Computed properties of Si4As7N (R3)

Si4As7N was modelled from SiN2 (Pa-3) by replacing 87.5% of the N by As in an ordered pattern.

How was it computed?
We optimised the atoms and lattice with plane-wave r2SCAN in our DFT code, keeping the symmetry. We then ran rev-vdW-DF2 (VASP) on the result. For comparison we relaxed it with PBEsol (our DFT code).

Computing times, on virtual CPUs of a shared AMD EPYC server
Method | k-points | One run
r2SCAN (our DFT code) | 8×8×8 | 2.6 min on 2 CPUs
r2SCAN (GPAW) | 8×8×8 | not given
PBEsol (our DFT code) | 8×8×8 | 3.1 min on 1 CPU
rev-vdW-DF2 (VASP) | 8×8×8 | not given
SCAN (VASP) | 8×8×8 | not given
HSE06 (our DFT code) | 4×4×4 | 2 min on 2 CPUs
One run is the wall time to compute the 12-atom cell from scratch, at fixed geometry with those k-points, plus any analysis of its bands, orbitals and charges, which differs between methods.

The density of states is a broadened average over interpolated bands, and can be 20% or more from the value at the Fermi level itself.

What does the calculation predict?
Method | Formation energy (eV/atom) | Volume per atom (Å³) | Density of states within 0.4 eV of E_F (states/eV per atom)
r2SCAN | 0.127 | 16.96 | 0.16
PBEsol | 0.051 | 16.74 | 0.21
rev-vdW-DF2 | n/a | n/a | 0.21

It has no band gap in r2SCAN.

What is known of its stability?
In r2SCAN it is unstable against its elements.

Where are the atoms?
data_Si4As7N
_symmetry_space_group_name_H-M 'R3'
_symmetry_Int_Tables_number 146
_cell_length_a 8.294
_cell_length_b 8.294
_cell_length_c 10.247
_cell_angle_alpha 90
_cell_angle_beta 90
_cell_angle_gamma 120
loop_
_atom_site_label
_atom_site_fract_x
_atom_site_fract_y
_atom_site_fract_z
N1 0 0 0.3937
As1 0 0 0.5989
As2 0.4034 0.0804 0.2015
As3 0.2494 0.2436 0.1276
Si1 0 0 0.9911
Si2 0.0684 0.5326 0.0097